Crystal record: Sc4O4I3Br (Cm)

Sc4O4I3Br was derived from ScOI (C2/m) by replacing 25% of the I by Br in an ordered pattern.

The DFT code relaxed the cell in r2SCAN+D3(BJ), with the DFT code's soft PAW datasets, plane waves to 500 eV, Gaussian smearing of 0.02 eV. A copy was also relaxed with the hybrid HSE06+D3(BJ) and rVV10.

Computing times, on virtual CPUs of a shared AMD EPYC server
Method | k-points | One run
r2SCAN+D3(BJ) | 7×4×7 | 2.9 min on 1 CPU
rVV10 | 7×4×7 | 1.8 min on 1 CPU
r2SCAN+D3(BJ)-ATM | 7×4×7 | 2.1 min on 1 CPU
HSE06+D3(BJ) | 4×2×4 | 77 s on 2 CPUs
One run is the wall time to compute the 12-atom cell from scratch, at fixed geometry with those k-points, plus any analysis of its bands, orbitals and charges, which differs between methods. Semilocal runs correct the energies, forces and stresses of HSE06+D3(BJ) for a coarse k-mesh, and a single run's time leaves them out.

Spin-orbit coupling is left out of the properties listed below, though the crystal holds I. The formation energy's elemental references include the Br2 molecule and the I2 molecule. HSE06+D3(BJ): In tests on layered crystals, this functional made a layer's own lattice about 1% too small, and put the layers about 3% too close. The HSE06+D3(BJ) k-mesh is coarse, which can put its gap about 0.05 eV off.

Property | Method and value
Band gap (eV) | r2SCAN+D3(BJ) gives 2.30, HSE06+D3(BJ) gives 3.07, rVV10 gives 1.85
Formation energy (eV/atom) | r2SCAN+D3(BJ) gives −3.017, HSE06+D3(BJ) gives −3.006, rVV10 gives −2.881
Volume per atom (Å³) | r2SCAN+D3(BJ) gives 21.64, HSE06+D3(BJ) gives 20.75, rVV10 gives 22.02
Bulk modulus (GPa) | HSE06+D3(BJ) gives 43, rVV10 gives 38

In r2SCAN+D3(BJ) the gap is indirect; the valence edge is mainly I p; the conduction edge is mainly Sc d.

At 0 K, r2SCAN+D3(BJ) finds no imaginary vibration at the zone centre.

The crystal is monoclinic (Cm). Its primitive cell in fractional coordinates:
a, b, c = 3.836, 7.143, 9.679 Å; α, β, γ = 92.25°, 101.43°, 90°
O 0.2538 0.3715 0.5076
O 0.7431 0.6286 0.4862
O 0.256 0.8795 0.512
O 0.7429 0.1194 0.4858
Sc 0.1974 0.1177 0.3948
Sc 0.8012 0.8792 0.6025
Sc 0.1986 0.6205 0.3973
Sc 0.7985 0.381 0.597
Br 0.0918 0.8543 0.1836
I 0.9188 0.147 0.8376
I 0.4002 0.641 0.8003
I 0.5977 0.3603 0.1954